Relaxed structures: Hf

In pure Hf, a fraction x of the Hf atoms was replaced by Ti. Every composition used one cell of 4 atoms, and the atoms and the lattice relaxed.

Hf (Fm-3m), relaxed in RPBE (SIESTA):
{"group": "Fm-3m", "cell": {"a": 4.521}, "sites": [["Hf", "4a", 0, 0, 0]]}

Hf3Ti (Pm-3m), relaxed in PBEsol (VASP):
{"group": "Pm-3m", "cell": {"a": 4.327}, "sites": [["Hf", "3c", 0, 0.5, 0.5], ["Ti", "1a", 0, 0, 0]]}

Hf3Ti (Pm-3m), relaxed in PBE (Quantum ESPRESSO):
{"group": "Pm-3m", "cell": {"a": 4.4}, "sites": [["Hf", "3c", 0, 0.5, 0.5], ["Ti", "1a", 0, 0, 0]]}

Hf3Ti (Pm-3m), relaxed in LAK (VASP):
{"group": "Pm-3m", "cell": {"a": 4.468}, "sites": [["Hf", "3c", 0, 0.5, 0.5], ["Ti", "1a", 0, 0, 0]]}

Hf3Ti (Pm-3m), relaxed in RPBE (SIESTA):
{"group": "Pm-3m", "cell": {"a": 4.443}, "sites": [["Hf", "3c", 0, 0.5, 0.5], ["Ti", "1a", 0, 0, 0]]}

HfTi (P4/mmm), relaxed in PBEsol (VASP):
{"group": "P4/mmm", "cell": {"a": 3.027, "c": 4.157}, "sites": [["Hf", "1d", 0.5, 0.5, 0.5], ["Ti", "1a", 0, 0, 0]]}

HfTi (P4/mmm), relaxed in LAK (VASP):
{"group": "P4/mmm", "cell": {"a": 3.136, "c": 4.274}, "sites": [["Hf", "1d", 0.5, 0.5, 0.5], ["Ti", "1a", 0, 0, 0]]}

HfTi3 (Pm-3m), relaxed in PBEsol (VASP):
{"group": "Pm-3m", "cell": {"a": 4.146}, "sites": [["Hf", "1b", 0.5, 0.5, 0.5], ["Ti", "3d", 0, 0, 0.5]]}

HfTi3 (Pm-3m), relaxed in LAK (VASP):
{"group": "Pm-3m", "cell": {"a": 4.28}, "sites": [["Hf", "1b", 0.5, 0.5, 0.5], ["Ti", "3d", 0, 0, 0.5]]}
